Tetragonal HfRuVN3 from first principles

This crystal was built from HfTiMoN3 (I4mm; itself made from TiN by substitution) by replacing Ti by Ru, then replacing Mo by V.

Method
The geometry is from PBEsol (VASP, 520 eV cutoff) under symmetry constraints. Values from the machine-learned potential PET-OMat-S follow a separate relaxation.

Computing times, on virtual CPUs of a shared server
Method | k-points | One run
PBEsol (VASP) | 11×11×11 | 2.4 min on 6 CPUs
PET-OMat-S | n/a | under 1 s on 1 CPU
One run is the wall time to compute the 6-atom cell from scratch, at fixed geometry with those k-points, plus any analysis of its bands, orbitals and charges, which differs between methods.

A machine-learned potential finds that this structure, once disturbed, distorts and gains at least 33 meV per atom. The density of states is a broadened average over interpolated bands, and can be 20% or more from the value at the Fermi level itself. The spins were started parallel, and another order may lie lower.

Structure
The crystal is tetragonal (I4mm). Its primitive cell in JSON:
{"lattice_angstrom": [[0.0, -3.0716, 0.0], [-3.0716, 0.0, 0.0], [1.5358, -1.5358, -6.4058]], "species": ["N", "N", "N", "Ru", "V", "Hf"], "fractional": [[0.8315, 0.1685, 0.3371], [0.1673, 0.8327, 0.6653], [0.5044, 0.4956, 0.9912], [0.0085, 0.9915, 0.9831], [0.6501, 0.3499, 0.6998], [0.3382, 0.6618, 0.3236]]}

Properties
Property | PBEsol | PET-OMat-S
Formation energy (eV/atom) | −0.867 | −0.761
Spin moment per atom (μB) | 0.08 | n/a
Volume per atom (Å³) | 10.07 | 10.41
Density of states at E_F (states/eV per atom) | 0.75 | n/a

It has no band gap in PBEsol, and the states at the Fermi level are mainly V d and Ru d.

Stability
At 0 K, PET-OMat-S finds it unstable, with imaginary vibration at the zone centre (down to 63i cm⁻¹).